Magnetic moments of Na3Mn6O13 (C2/m)

The starting structure is that of Na3Ti6O13 (C2/m), with Ti replaced by Mn.

Method
VASP relaxed the atoms and the lattice in PBE+U, with PBE PAW potentials (O, Na_pv, Mn_pv), a 520 eV cutoff, Gaussian smearing of 0.05 eV, U = 3.9 eV on Mn d and 6×6×3 k-points along the computed cell's own vectors. r2SCAN was run once at that geometry, with no U, from the same starting spins. The spins are collinear and spin–orbit coupling is left out, so no moment has an orbital part. An atom's moment is the part within a sphere round it, so the atoms' moments needn't add up to the cell's. In a test, such moments on V to Ni lay typically 0.2 to 0.4 μB from measured ordered moments. In a test, a search of spin orders like the one below ended with antiparallel spins for three in four known antiferromagnets, and with parallel ones for seven in eight ferromagnets.

Computing times, on virtual CPUs of a shared Intel Xeon server
Method | k-points | Work | Runs | Total CPU time
PBE+U (VASP) | 6×6×3 | 1 cell of 22 atoms, relaxed | 5 | 3.8 h
r2SCAN (VASP) | 6×6×3 | 1 cell of 22 atoms, fixed geometry | 1 | 77 min
A total includes any relaxation, mostly from another method's geometry, and further runs for band edges, spin states, other properties or references, whose cells and meshes can differ.

In a metal, r2SCAN tends to overstate moments. The PBE+U formation energy is against the pure elements, each relaxed by the same method but with no U on Mn. It includes the fitted corrections of Wang et al. (2021) that the Materials Project uses: −0.687 eV for each O and −1.668 eV for each Mn. In a test on known compounds, such values lay typically 0.05 eV per atom from measured enthalpies, and over 0.18 in one case of ten. It doesn't show whether the crystal is stable against other compounds.

Structure
The crystal is monoclinic, C2/m (No. 12), with a = 14.535 Å, b = 3.849 Å, c = 9.089 Å, β = 100.0°. These and the sites are of the conventional cell, and the computed one has 22 atoms.

Element | Site | Position | Spin moment in PBE+U (μB) | Spin moment in r2SCAN (μB)
O | 4i | 0.2458, 0, 0.2454 | −0.15 | −0.06
O | 4i | 0.0710, 0, 0.2831 | −0.11 | 0.01
O | 4i | 0.2961, 0, 0.5767 | −0.11 | −0.04
O | 4i | 0.1188, 0, 0.5931 | −0.09 | 0.03
O | 4i | 0.6512, 0, 0.1105 | −0.12 | −0.01
O | 4i | 0.8514, 0, 0.1063 | −0.10 | 0.05
O | 2a | 0, 0, 0 | −0.04 | 0.09
Na | 4i | 0.4550, 0, 0.1596 | 0.00 | 0.00
Na | 2d | 0, 1/2, 1/2 | 0.00 | 0.00
Mn | 4i | 0.1240, 0, 0.0981 | 3.42 | 3.16
Mn | 4i | 0.1756, 0, 0.4265 | 3.26 | 2.99
Mn | 4i | 0.2261, 0, 0.7593 | 3.36 | 3.05

Results
Net spin moment of the 22-atom cell: PBE+U gives 19.00 μB, r2SCAN gives 19.00 μB
Formation energy: PBE+U gives −1.823 eV/atom
Volume: PBE+U gives 11.38 Å³ per atom

In PBE+U the state given has parallel spins, and no gap or one of under 0.1 eV. Its spins started with sizes of 5 μB on Mn. The crystal was first relaxed from a start with parallel spins, and two other patterns of signs were then tried at that geometry. The first state is the one given. The nearest other had antiparallel spins that cancel, and lay 28 meV per atom of Mn above it. An order that wasn't tried may lie lower. The relaxation kept the symmetry of the atoms and their starting spins. Any distortions of under 0.02 Å were then averaged out.